Relaxed structures: InAlMo2O8

Biaxial strain was applied to InAlMo2O8 in the (0001) plane. Positive strain is tensile. The atoms and the rest of the lattice relaxed, so that the only stress is the imposed one.

InAlMo2O8 (P-3m1), relaxed in TPSS (VASP):
{"group": "P-3m1", "cell": {"a": 5.611, "c": 7.312}, "sites": [["Al", "1b", 0, 0, 0.5], ["In", "1a", 0, 0, 0], ["Mo", "2d", "1/3", "2/3", 0.2725], ["O", "2d", "1/3", "2/3", 0.0361], ["O", "6i", 0.1579, 0.3158, 0.3471]]}

InAlMo2O8 (P-3m1), -0.5% biaxial strain in the (0001) plane, relaxed in r2SCAN (our DFT code):
{"group": "P-3m1", "cell": {"a": 5.546, "c": 7.252}, "sites": [["Al", "1b", 0, 0, 0.5], ["In", "1a", 0, 0, 0], ["Mo", "2d", "1/3", "2/3", 0.2694], ["O", "2d", "1/3", "2/3", 0.0317], ["O", "6i", 0.1577, 0.3154, 0.3458]]}

InAlMo2O8 (P-3m1), -0.5% biaxial strain in the (0001) plane, relaxed in PBEsol (our DFT code):
{"group": "P-3m1", "cell": {"a": 5.545, "c": 7.199}, "sites": [["Al", "1b", 0, 0, 0.5], ["In", "1a", 0, 0, 0], ["Mo", "2d", "1/3", "2/3", 0.2672], ["O", "2d", "1/3", "2/3", 0.0274], ["O", "6i", 0.1576, 0.3152, 0.3442]]}

InAlMo2O8 (P-3m1), -0.5% biaxial strain in the (0001) plane, relaxed in TPSS (VASP):
{"group": "P-3m1", "cell": {"a": 5.583, "c": 7.357}, "sites": [["Al", "1b", 0, 0, 0.5], ["In", "1a", 0, 0, 0], ["Mo", "2d", "1/3", "2/3", 0.2721], ["O", "2d", "1/3", "2/3", 0.0369], ["O", "6i", 0.1576, 0.3152, 0.3473]]}

InAlMo2O8 (P-3m1), +0.5% biaxial strain in the (0001) plane, relaxed in r2SCAN (our DFT code):
{"group": "P-3m1", "cell": {"a": 5.601, "c": 7.173}, "sites": [["Al", "1b", 0, 0, 0.5], ["In", "1a", 0, 0, 0], ["Mo", "2d", "1/3", "2/3", 0.2706], ["O", "2d", "1/3", "2/3", 0.0307], ["O", "6i", 0.1583, 0.3166, 0.3457]]}

InAlMo2O8 (P-3m1), +0.5% biaxial strain in the (0001) plane, relaxed in PBEsol (our DFT code):
{"group": "P-3m1", "cell": {"a": 5.6, "c": 7.121}, "sites": [["Al", "1b", 0, 0, 0.5], ["In", "1a", 0, 0, 0], ["Mo", "2d", "1/3", "2/3", 0.2685], ["O", "2d", "1/3", "2/3", 0.0264], ["O", "6i", 0.1582, 0.3165, 0.3441]]}

InAlMo2O8 (P-3m1), +0.5% biaxial strain in the (0001) plane, relaxed in TPSS (VASP):
{"group": "P-3m1", "cell": {"a": 5.639, "c": 7.274}, "sites": [["Al", "1b", 0, 0, 0.5], ["In", "1a", 0, 0, 0], ["Mo", "2d", "1/3", "2/3", 0.2731], ["O", "2d", "1/3", "2/3", 0.0358], ["O", "6i", 0.1582, 0.3164, 0.347]]}

InAlMo2O8 (P-3m1), +1% biaxial strain in the (0001) plane, relaxed in r2SCAN (our DFT code):
{"group": "P-3m1", "cell": {"a": 5.629, "c": 7.136}, "sites": [["Al", "1b", 0, 0, 0.5], ["In", "1a", 0, 0, 0], ["Mo", "2d", "1/3", "2/3", 0.2712], ["O", "2d", "1/3", "2/3", 0.0302], ["O", "6i", 0.1586, 0.3173, 0.3457]]}

InAlMo2O8 (P-3m1), +1% biaxial strain in the (0001) plane, relaxed in PBEsol (our DFT code):
{"group": "P-3m1", "cell": {"a": 5.628, "c": 7.081}, "sites": [["Al", "1b", 0, 0, 0.5], ["In", "1a", 0, 0, 0], ["Mo", "2d", "1/3", "2/3", 0.269], ["O", "2d", "1/3", "2/3", 0.0259], ["O", "6i", 0.1586, 0.3171, 0.3441]]}

InAlMo2O8 (P-3m1), +1% biaxial strain in the (0001) plane, relaxed in TPSS (VASP):
{"group": "P-3m1", "cell": {"a": 5.667, "c": 7.237}, "sites": [["Al", "1b", 0, 0, 0.5], ["In", "1a", 0, 0, 0], ["Mo", "2d", "1/3", "2/3", 0.2737], ["O", "2d", "1/3", "2/3", 0.0354], ["O", "6i", 0.1585, 0.317, 0.347]]}

InAlMo2O8 (P-3m1), +1% biaxial strain in the (0001) plane, other dimensions held, relaxed in r2SCAN (our DFT code):
{"group": "P-3m1", "cell": {"a": 5.629, "c": 7.212}, "sites": [["Al", "1b", 0, 0, 0.5], ["In", "1a", 0, 0, 0], ["Mo", "2d", "1/3", "2/3", 0.2732], ["O", "2d", "1/3", "2/3", 0.0347], ["O", "6i", 0.1587, 0.3173, 0.347]]}

InAlMo2O8 (P-3m1), +1% biaxial strain in the (0001) plane, other dimensions held, relaxed in PBEsol (our DFT code):
{"group": "P-3m1", "cell": {"a": 5.628, "c": 7.159}, "sites": [["Al", "1b", 0, 0, 0.5], ["In", "1a", 0, 0, 0], ["Mo", "2d", "1/3", "2/3", 0.2712], ["O", "2d", "1/3", "2/3", 0.0306], ["O", "6i", 0.1586, 0.3172, 0.3455]]}

InAlMo2O8 (P-3m1), +1% biaxial strain in the (0001) plane, other dimensions held, relaxed in TPSS (VASP):
{"group": "P-3m1", "cell": {"a": 5.667, "c": 7.313}, "sites": [["Al", "1b", 0, 0, 0.5], ["In", "1a", 0, 0, 0], ["Mo", "2d", "1/3", "2/3", 0.2758], ["O", "2d", "1/3", "2/3", 0.0399], ["O", "6i", 0.1585, 0.3171, 0.3484]]}
